Relaxed structures: LiSbSe2

Biaxial strain was applied to a sheet of LiSbSe2 in its plane. Positive strain is tensile. Only the atoms relaxed in the strained cells.

A sheet of LiSbSe2, relaxed in PBEsol (Quantum ESPRESSO):
8
Lattice="-3.9784 0 0 0 -3.9784 0 0 0 21.5966" pbc="T T F"
Se -2.984 0 6.449
Sb -0.995 -1.989 6.876
Li -2.984 0 9.266
Se -0.995 -1.989 9.386
Se -2.984 0 12.211
Li -0.995 -1.989 12.33
Sb -2.984 0 14.72
Se -0.995 -1.989 15.148

A sheet of LiSbSe2, -1% biaxial strain in its plane, relaxed in PBEsol (Quantum ESPRESSO):
8
Lattice="-3.9383 0 0 0 -3.9383 0 0 0 21.5966" pbc="T T F"
Se -2.954 0 6.413
Sb -0.985 -1.969 6.864
Li -2.954 0 9.271
Se -0.985 -1.969 9.377
Se -2.954 0 12.219
Li -0.985 -1.969 12.326
Sb -2.954 0 14.732
Se -0.985 -1.969 15.184

A sheet of LiSbSe2, +1% biaxial strain in its plane, relaxed in PBEsol (Quantum ESPRESSO):
8
Lattice="-4.0179 0 0 0 -4.0179 0 0 0 21.5966" pbc="T T F"
Se -3.013 0 6.484
Sb -1.004 -2.009 6.89
Li -3.013 0 9.266
Se -1.004 -2.009 9.396
Se -3.013 0 12.201
Li -1.004 -2.009 12.331
Sb -3.013 0 14.706
Se -1.004 -2.009 15.112

A sheet of LiSbSe2, +2% biaxial strain in its plane, relaxed in PBEsol (Quantum ESPRESSO):
8
Lattice="-4.0576 0 0 0 -4.0576 0 0 0 21.5966" pbc="T T F"
Se -3.043 0 6.513
Sb -1.014 -2.029 6.901
Li -3.043 0 9.265
Se -1.014 -2.029 9.403
Se -3.043 0 12.194
Li -1.014 -2.029 12.332
Sb -3.043 0 14.695
Se -1.014 -2.029 15.084
